Relaxed structures: GaAlN2

Biaxial strain was applied to GaAlN2 in the (110) plane. Positive strain is tensile. Indices refer to the conventional cell of the ordered crystal (P-4m2). On the cubic axes of the simpler crystal in which Al and Ga aren't told apart, (110) is of the type {100}. The atoms and the rest of the lattice relaxed, so that the only stress is the imposed one.

GaAlN2 (P-4m2), -0.5% biaxial strain in the (110) plane, relaxed in PBE (VASP):
{"group": "C222", "cell": {"a": 4.458, "b": 4.503, "c": 4.44}, "sites": [["Al", "2c", 0, 0.5, 0.5], ["Ga", "2a", 0, 0, 0], ["N", "4k", 0.25, 0.25, 0.738]]}

GaAlN2 (P-4m2), -1% biaxial strain in the (110) plane, relaxed in PBE (VASP):
{"group": "C222", "cell": {"a": 4.435, "b": 4.526, "c": 4.418}, "sites": [["Al", "2c", 0, 0.5, 0.5], ["Ga", "2a", 0, 0, 0], ["N", "4k", 0.25, 0.25, 0.7379]]}

GaAlN2 (P-4m2), -1.5% biaxial strain in the (110) plane, relaxed in PBE (VASP):
{"group": "C222", "cell": {"a": 4.413, "b": 4.548, "c": 4.395}, "sites": [["Al", "2c", 0, 0.5, 0.5], ["Ga", "2a", 0, 0, 0], ["N", "4k", 0.25, 0.25, 0.7378]]}

GaAlN2 (P-4m2), -1.5% biaxial strain in the (110) plane, other dimensions held, relaxed in PBE (VASP):
{"group": "C222", "cell": {"a": 4.413, "b": 4.48, "c": 4.395}, "sites": [["Al", "2c", 0, 0.5, 0.5], ["Ga", "2a", 0, 0, 0], ["N", "4k", 0.25, 0.25, 0.738]]}
